Relaxed structures from a DFT study of As on O's site in PbTiO3 (P4mm)

They can include metastable forms and reference structures, such as a clean host or a free molecule. Learned potentials proposed many of the starting structures, and made any amorphous part.

A periodic cell (AsO35Pb12Ti12, charge +1, net moment 2 μB), relaxed in DD-RSH-CAM:
60
Lattice="7.6846 -3.8423 4.4826 3.8423 7.6846 -4.4826 -3.8423 7.6846 4.4826" pbc="T T T"
O 3.839 5.767 -2.859
Ti 5.751 5.824 -2.425
O 1.961 5.851 -0.681
O 5.748 5.888 -0.714
O 2.043 9.575 -0.682
O 1.94 1.949 -0.585
Pb 3.949 3.972 0.032
Pb 7.665 3.844 0.143
Pb 3.753 7.63 0.221
Pb 7.708 7.594 0.236
Pb 0 7.688 0.171
Pb 0.003 11.506 0.158
Pb 3.771 11.559 0.232
Ti 1.922 1.928 1.427
O 1.922 -0.001 1.465
O -0.012 1.933 1.471
O 3.845 1.929 1.48
O 1.918 3.865 1.471
O 9.612 3.851 1.623
O 5.754 -0.013 1.65
O 7.669 1.923 1.684
O 5.751 3.869 1.655
O 3.848 5.749 1.69
O -0.016 5.752 1.653
O 7.682 5.755 1.733
O 1.902 7.667 1.72
O -0.005 9.596 1.707
O 1.908 11.524 1.713
O 3.817 9.586 1.848
O 5.759 7.65 1.882
Ti 5.713 1.935 2.063
Ti 9.592 1.94 2.092
Ti 1.907 5.703 2.106
Ti 9.652 5.751 2.094
Ti 5.762 5.763 2.232
Ti 1.938 9.603 2.209
Ti 5.748 9.583 2.26
O 5.664 1.927 3.777
O 1.902 5.633 3.814
O 5.682 -1.829 3.905
As 1.926 1.917 3.884
O -1.843 5.671 3.92
O 5.735 5.677 3.949
O 1.926 9.607 3.914
O 5.743 9.588 4
Pb 7.56 0.125 4.507
Pb 0.128 7.583 4.516
Pb 7.571 11.431 4.499
Pb 3.854 7.694 4.649
Pb 3.908 3.895 4.745
O 0.009 5.773 6.144
O 5.77 0.013 6.152
O 5.773 3.842 6.232
O 3.85 5.762 6.23
O 5.767 7.669 6.19
O 3.861 1.919 6.364
O 1.914 3.858 6.365
Ti 5.784 5.778 6.635
Ti 5.752 1.901 6.694
Ti 1.904 5.757 6.679

A periodic cell (AsO35Pb12Ti12, charge -1), relaxed in DD-RSH-CAM:
60
Lattice="7.6846 -3.8423 4.4826 3.8423 7.6846 -4.4826 -3.8423 7.6846 4.4826" pbc="T T T"
O 3.83 5.774 -2.842
Ti 5.77 5.796 -2.424
O 1.883 5.794 -0.701
O 5.752 5.923 -0.711
O 2.053 9.566 -0.689
O 1.936 1.958 -0.587
Pb 7.678 3.864 0.145
Pb 3.91 3.956 0.062
Pb 3.82 7.688 0.115
Pb 7.67 7.661 0.103
Pb 3.82 11.511 0.123
Pb 0.004 7.693 0.216
Pb 0.002 11.5 0.181
O 1.914 -0.014 1.438
O -0.029 1.919 1.448
O 3.853 1.937 1.449
O 1.9 3.884 1.439
O 5.755 -0.008 1.647
Ti 1.9 1.919 1.587
O 7.667 1.916 1.639
O 9.605 3.84 1.619
O 5.761 3.864 1.644
O -0.016 5.75 1.661
O 0.002 9.609 1.712
O 3.849 5.708 1.76
O 7.69 5.72 1.756
O 1.865 7.67 1.782
O 1.879 11.528 1.781
O 5.765 7.642 1.86
O 3.804 9.583 1.856
Ti 5.72 1.933 2.027
Ti 9.59 1.933 2.078
Ti 1.93 5.73 2.112
Ti 9.622 5.773 2.081
Ti 5.782 5.776 2.229
Ti 1.94 9.608 2.23
Ti 5.75 9.583 2.217
O 5.647 1.936 3.743
O 1.899 5.606 3.822
O 5.73 -1.897 3.908
As 1.923 1.92 3.938
O -1.893 5.723 3.936
O 5.809 5.738 3.942
O 1.931 9.61 3.94
O 5.746 9.578 3.958
Pb 7.591 0.107 4.535
Pb 0.088 7.593 4.539
Pb 7.596 11.452 4.498
Pb 3.853 3.83 4.62
Pb 3.862 7.668 4.651
O 5.805 0.011 6.221
O 0.009 5.812 6.203
O 5.771 7.674 6.158
O 3.875 1.924 6.35
O 5.811 3.844 6.277
O 3.851 5.8 6.263
O 1.913 3.864 6.354
Ti 5.742 1.906 6.708
Ti 1.915 5.741 6.681
Ti 5.76 5.752 6.652

A periodic cell (AsO35Pb12Ti12, net moment 1 μB), relaxed in DD-RSH-CAM:
60
Lattice="7.6846 -3.8423 4.4826 3.8423 7.6846 -4.4826 -3.8423 7.6846 4.4826" pbc="T T T"
O 3.839 5.771 -2.855
Ti 5.758 5.807 -2.442
O 1.884 5.784 -0.71
O 5.764 5.895 -0.731
O 2.046 9.577 -0.713
O 1.947 1.962 -0.585
Pb 3.924 3.971 0.048
Pb 7.663 3.854 0.123
Pb 3.789 7.669 0.126
Pb 7.704 7.63 0.21
Pb 0.004 7.688 0.2
Pb -0.002 11.483 0.154
Pb 3.787 11.541 0.217
O 1.928 -0.009 1.441
O -0.024 1.927 1.438
Ti 1.912 1.926 1.492
O 3.851 1.934 1.452
O 1.904 3.867 1.454
O 5.747 -0.014 1.634
O 7.664 1.907 1.64
O 9.605 3.844 1.609
O 5.767 3.866 1.643
O -0.016 5.734 1.647
O 7.686 5.757 1.696
O 0.006 9.614 1.706
O 1.92 11.519 1.714
O 3.848 5.705 1.758
O 1.861 7.662 1.779
O 3.809 9.572 1.847
O 5.761 7.648 1.85
Ti 5.717 1.933 2.031
Ti 9.582 1.921 2.069
Ti 1.926 5.717 2.117
Ti 9.64 5.756 2.06
Ti 5.768 5.772 2.22
Ti 1.936 9.589 2.219
Ti 5.75 9.585 2.231
O 5.657 1.932 3.748
O 1.893 5.609 3.825
O 5.67 -1.842 3.896
As 1.922 1.923 3.894
O -1.835 5.663 3.923
O 5.819 5.733 3.931
O 1.926 9.62 3.926
O 5.748 9.577 3.972
Pb 7.589 0.124 4.497
Pb 0.113 7.591 4.511
Pb 7.58 11.431 4.495
Pb 3.885 3.85 4.639
Pb 3.863 7.667 4.643
O 5.765 0.013 6.141
O 0.013 5.769 6.132
O 5.773 7.668 6.156
O 5.819 3.841 6.286
O 3.853 5.797 6.278
O 3.875 1.925 6.355
O 1.914 3.858 6.363
Ti 5.767 5.757 6.646
Ti 5.761 1.906 6.697
Ti 1.917 5.754 6.671
